Relaxed structures: LiCoF4

A uniaxial stress strained LiCoF4 along [100]. Positive strain is tensile. The atoms and the rest of the lattice relaxed, so that the only stress is the imposed one.

LiCoF4 (P21/c), spin-polarized, not the ground state, relaxed in PBE (our DFT code):
{"group": "P2_1/c", "cell": {"a": 5.529, "b": 4.785, "c": 5.636, "beta": 114.49}, "sites": [["Co", "2a", 0, 0, 0], ["F", "4e", 0.1456, 0.1984, 0.3473], ["F", "4e", 0.3242, 0.6777, 0.626], ["Li", "2d", 0.5, 0, 0.5]]}

LiCoF4 (P21/c), spin-polarized, not the ground state, relaxed in AM05 (SIESTA):
{"group": "P2_1/c", "cell": {"a": 5.563, "b": 4.653, "c": 5.565, "beta": 113.86}, "sites": [["Co", "2a", 0, 0, 0], ["F", "4e", 0.1491, 0.219, 0.3332], ["F", "4e", 0.3187, 0.6933, 0.6334], ["Li", "2d", 0.5, 0, 0.5]]}

LiCoF4 (P21/c), -1% uniaxial strain along [100], spin-polarized, not the ground state, relaxed in PBE (our DFT code):
{"group": "P2_1/c", "cell": {"a": 5.474, "b": 4.802, "c": 5.626, "beta": 114.01}, "sites": [["Co", "2a", 0, 0, 0], ["F", "4e", 0.1447, 0.1966, 0.3473], ["F", "4e", 0.3264, 0.6762, 0.624], ["Li", "2d", 0.5, 0, 0.5]]}

LiCoF4 (P21/c), -1% uniaxial strain along [100], spin-polarized, not the ground state, relaxed in r2SCAN (our DFT code):
{"group": "P2_1/c", "cell": {"a": 5.346, "b": 4.717, "c": 5.511, "beta": 113.83}, "sites": [["Co", "2a", 0, 0, 0], ["F", "4e", 0.1415, 0.1907, 0.3503], ["F", "4e", 0.3322, 0.6736, 0.6234], ["Li", "2d", 0.5, 0, 0.5]]}

LiCoF4 (P21/c), -2% uniaxial strain along [100], spin-polarized, not the ground state, relaxed in PBE (our DFT code):
{"group": "P2_1/c", "cell": {"a": 5.419, "b": 4.826, "c": 5.607, "beta": 113.54}, "sites": [["Co", "2a", 0, 0, 0], ["F", "4e", 0.1422, 0.1919, 0.3493], ["F", "4e", 0.3299, 0.6719, 0.6215], ["Li", "2d", 0.5, 0, 0.5]]}

LiCoF4 (P21/c), -2% uniaxial strain along [100], spin-polarized, not the ground state, relaxed in r2SCAN (our DFT code):
{"group": "P2_1/c", "cell": {"a": 5.292, "b": 4.74, "c": 5.491, "beta": 113.39}, "sites": [["Co", "2a", 0, 0, 0], ["F", "4e", 0.1388, 0.1859, 0.3523], ["F", "4e", 0.3359, 0.6692, 0.6213], ["Li", "2d", 0.5, 0, 0.5]]}

LiCoF4 (P21/c), -3% uniaxial strain along [100], spin-polarized, not the ground state, relaxed in PBE (our DFT code):
{"group": "P2_1/c", "cell": {"a": 5.364, "b": 4.845, "c": 5.594, "beta": 113.07}, "sites": [["Co", "2a", 0, 0, 0], ["F", "4e", 0.1408, 0.1893, 0.3499], ["F", "4e", 0.3326, 0.6696, 0.6196], ["Li", "2d", 0.5, 0, 0.5]]}

LiCoF4 (P21/c), -3% uniaxial strain along [100], spin-polarized, not the ground state, relaxed in r2SCAN (our DFT code):
{"group": "P2_1/c", "cell": {"a": 5.238, "b": 4.759, "c": 5.477, "beta": 112.97}, "sites": [["Co", "2a", 0, 0, 0], ["F", "4e", 0.1371, 0.1835, 0.353], ["F", "4e", 0.3388, 0.6668, 0.62], ["Li", "2d", 0.5, 0, 0.5]]}

LiCoF4 (P21/c), -3% uniaxial strain along [100], spin-polarized, not the ground state, relaxed in AM05 (SIESTA):
{"group": "P2_1/c", "cell": {"a": 5.399, "b": 4.757, "c": 5.505, "beta": 112.41}, "sites": [["Co", "2a", 0, 0, 0], ["F", "4e", 0.141, 0.2001, 0.3418], ["F", "4e", 0.3299, 0.6769, 0.6238], ["Li", "2d", 0.5, 0, 0.5]]}
